K2NaOBr (P4/mmm)

The starting structure is a calculated one, made by putting other elements into a structure from the Materials Project or the Crystallography Open Database and relaxing it with the learned potential PET-OMat.

How was it computed?
PBEsol: plane-wave DFT (VASP), gave the structure
HSE06: hybrid DFT (Quantum ESPRESSO), at the PBEsol geometry
MACE-MPA-0: machine-learned potential, relaxed for itself
r2SCAN: meta-GGA DFT (VASP), relaxed for itself

Computing times, on virtual CPUs of a shared Intel Xeon server
Method | k-points | One run
PBEsol (VASP) | 5×5×6 | not given
r2SCAN (VASP) | 5×5×6 | not given
HSE06 (Quantum ESPRESSO) | 3×3×3 | 3.1 min on 4 CPUs
DD-RSH-CAM (VASP) | 3×3×3 | not given
MACE-MPA-0 | n/a | under 1 s on 1 CPU
One run is the wall time to compute the 5-atom cell from scratch, at fixed geometry with those k-points, plus any analysis of its bands, orbitals and charges, which differs between methods. One run of DD-RSH-CAM (VASP) leaves out the run for its permittivity.

The formation energy's elemental references include the Br2 molecule.

What does the calculation predict?
Property | PBEsol | HSE06 | MACE-MPA-0 | r2SCAN
Band gap (eV) | 1.22 | 2.49 | n/a | 1.71
Formation energy (eV/atom) | −1.419 | n/a | −1.468 | −1.578
Volume per atom (Å³) | 24.77 | n/a | 26.29 | 25.03
Bulk modulus (GPa) | 25 | n/a | 26 | n/a
Harmonic-mean electron mass (m_e) | 0.339 | n/a | n/a | 0.381
Shear modulus (GPa) | 16 | n/a | 16 | n/a
Debye temperature from elasticity (K) | 281 | n/a | 281 | n/a

In PBEsol the gap is direct; the valence edge is mainly O p. The hybrid DD-RSH-CAM in the program VASP disagrees on the band gap, giving 4.26 eV.

What is known of its stability?
At 0 K, PBEsol finds it unstable, with imaginary vibration at the zone centre (down to 38i cm⁻¹), though PBEsol in the program Quantum ESPRESSO finds no imaginary vibration at the zone centre.

Where are the atoms?
Tetragonal, P4/mmm (No. 123), with a = 5.272 Å, c = 4.455 Å
O 1b (0, 0, 1/2)
Na 1a (0, 0, 0)
K 2e (0, 1/2, 1/2)
Br 1c (1/2, 1/2, 0)

K has 4 Br at 3.45 and 2 O at 2.64 Å.